Relaxed structures: MgBeZn2O4

In MgBeZn2O4, one Mg atom in 4 was replaced by Al or Au. All runs used one cell of 32 atoms, in which the atoms and the lattice relaxed.

Al substituting for Mg in MgBeZn2O4 (I-42m), 1 in 4, relaxed in r2SCAN (VASP):
{"group": "I-4m2", "cell": {"a": 6.166, "c": 17.529}, "sites": [["Al", "2a", 0, 0, 0], ["Be", "4e", 0, 0, 0.2511], ["Be", "4f", 0, 0.5, 0.5052], ["Mg", "2b", 0, 0, 0.5], ["Mg", "2c", 0, 0.5, 0.25], ["Mg", "2d", 0, 0.5, 0.75], ["O", "8i", 0, 0.2202, 0.8042], ["O", "8i", 0, 0.2235, 0.3068], ["O", "8i", 0, 0.2581, 0.0501], ["O", "8i", 0, 0.2787, 0.5554], ["Zn", "16j", 0.2475, 0.25, 0.8743]]}

Al substituting for Mg in MgBeZn2O4 (I-42m), 1 in 4, relaxed in PBEsol (VASP):
{"group": "I-4m2", "cell": {"a": 6.174, "c": 17.469}, "sites": [["Al", "2a", 0, 0, 0], ["Be", "4e", 0, 0, 0.2512], ["Be", "4f", 0, 0.5, 0.5047], ["Mg", "2b", 0, 0, 0.5], ["Mg", "2c", 0, 0.5, 0.25], ["Mg", "2d", 0, 0.5, 0.75], ["O", "8i", 0, 0.2193, 0.8043], ["O", "8i", 0, 0.2228, 0.307], ["O", "8i", 0, 0.2603, 0.0501], ["O", "8i", 0, 0.2791, 0.5556], ["Zn", "16j", 0.2473, 0.2501, 0.8744]]}

Au substituting for Mg in MgBeZn2O4 (I-42m), 1 in 4, spin-polarized, relaxed in r2SCAN (VASP):
32
Lattice="4.4456 4.4456 0 -4.5026 4.5026 0 0.0285 -4.4741 8.447" pbc="T T T"
Be 2.209 2.228 0.017
Mg -0.042 4.479 0.044
Be -2.265 2.256 0.121
O 1.304 1.322 1.021
O 3.115 3.133 1.021
O -1.276 3.245 1.008
O 1.192 5.713 1.008
Zn -0.019 2.225 2.134
Zn -2.296 4.502 2.134
Zn 2.213 4.456 2.134
Zn -0.065 6.734 2.134
O -1.007 0.998 3.318
O -3.523 3.514 3.318
O 0.952 3.485 3.326
O -1.036 5.473 3.326
Be -0.013 0.005 4.234
Mg 2.209 2.228 4.224
Mg -2.265 2.256 4.204
Be -0.042 4.479 4.229
O -0.998 -0.98 5.173
O -3.495 1.026 5.17
O 0.972 0.99 5.173
O -1.035 3.486 5.17
Zn 0.019 -2.212 6.326
Zn -2.23 0.038 6.326
Zn 2.203 -0.028 6.326
Zn -0.046 2.222 6.326
O 1.23 -1.239 7.534
O -1.257 1.249 7.534
O 3.069 1.368 7.496
O 1.35 3.088 7.496
Au -0.042 4.479 8.042

Au substituting for Mg in MgBeZn2O4 (I-42m), 1 in 4, spin-polarized, relaxed in PBEsol (VASP) (doubtful):
32
Lattice="4.4412 4.4412 0 -4.4976 4.4976 0 0.0282 -4.4694 8.4462" pbc="T T T"
Mg -0.042 4.474 0.047
Be -2.262 2.254 0.141
O 1.302 1.321 1.006
O 3.112 3.13 1.006
O -1.276 3.24 1.02
O 1.193 5.709 1.02
Zn -0.012 2.216 2.132
Zn 2.217 4.444 2.132
Zn -2.3 4.504 2.132
Zn -0.072 6.733 2.132
O -1 0.991 3.317
O -3.525 3.516 3.317
O 0.951 3.482 3.323
O -1.034 5.467 3.323
Be -0.013 0.005 4.24
Mg 2.207 2.226 4.228
Mg -2.262 2.254 4.196
Be -0.042 4.474 4.225
O -0.995 -0.976 5.183
O -3.495 1.021 5.166
O 0.968 0.986 5.183
O -1.03 3.486 5.166
Zn 0.021 -2.216 6.329
Zn -2.234 0.04 6.329
Zn 2.207 -0.03 6.329
Zn -0.048 2.226 6.329
O 1.231 -1.24 7.53
O -1.258 1.25 7.53
O 3.065 1.368 7.508
O 1.35 3.083 7.508
Au -0.042 4.474 8.014
Be 2.235 -2.244 8.445
